Relaxed structures: Ba2ZrPdO6

In Ba2ZrPdO6, every Zr atom was replaced by Ti or Hf. Each began in the structure of Ba2ZrPdO6, and the atoms and the lattice relaxed within its symmetry.

Ba2ZrPdO6 (Fm-3m), relaxed in LDA (ABINIT):
{"group": "Fm-3m", "cell": {"a": 8.068}, "sites": [["Ba", "8c", 0.25, 0.25, 0.25], ["O", "24e", 0, 0, 0.2453], ["Pd", "4a", 0, 0, 0], ["Zr", "4b", 0, 0, 0.5]]}

Ba2ZrPdO6 (Fm-3m), relaxed in optB88-vdW (SIESTA):
{"group": "Fm-3m", "cell": {"a": 8.257}, "sites": [["Ba", "8c", 0.25, 0.25, 0.25], ["O", "24e", 0, 0, 0.2467], ["Pd", "4a", 0, 0, 0], ["Zr", "4b", 0, 0, 0.5]]}

Ba2TiPdO6 (Fm-3m), relaxed in LDA (ABINIT):
{"group": "Fm-3m", "cell": {"a": 7.88}, "sites": [["Ba", "8c", 0.25, 0.25, 0.25], ["O", "24e", 0, 0, 0.2528], ["Pd", "4a", 0, 0, 0], ["Ti", "4b", 0, 0, 0.5]]}

Ba2HfPdO6 (Fm-3m), relaxed in LDA (ABINIT):
{"group": "Fm-3m", "cell": {"a": 8.029}, "sites": [["Ba", "8c", 0.25, 0.25, 0.25], ["Hf", "4b", 0, 0, 0.5], ["O", "24e", 0, 0, 0.2469], ["Pd", "4a", 0, 0, 0]]}

Ba2HfPdO6 (Fm-3m), relaxed in optB88-vdW (SIESTA):
{"group": "Fm-3m", "cell": {"a": 8.232}, "sites": [["Ba", "8c", 0.25, 0.25, 0.25], ["Hf", "4b", 0, 0, 0.5], ["O", "24e", 0, 0, 0.2478], ["Pd", "4a", 0, 0, 0]]}

Ba2TiPdO6 (Fm-3m), held on the lattice of Ba2ZrPdO6, relaxed in LDA (ABINIT):
{"group": "Fm-3m", "cell": {"a": 8.068}, "sites": [["Ba", "8c", 0.25, 0.25, 0.25], ["O", "24e", 0, 0, 0.2533], ["Pd", "4a", 0, 0, 0], ["Ti", "4b", 0, 0, 0.5]]}
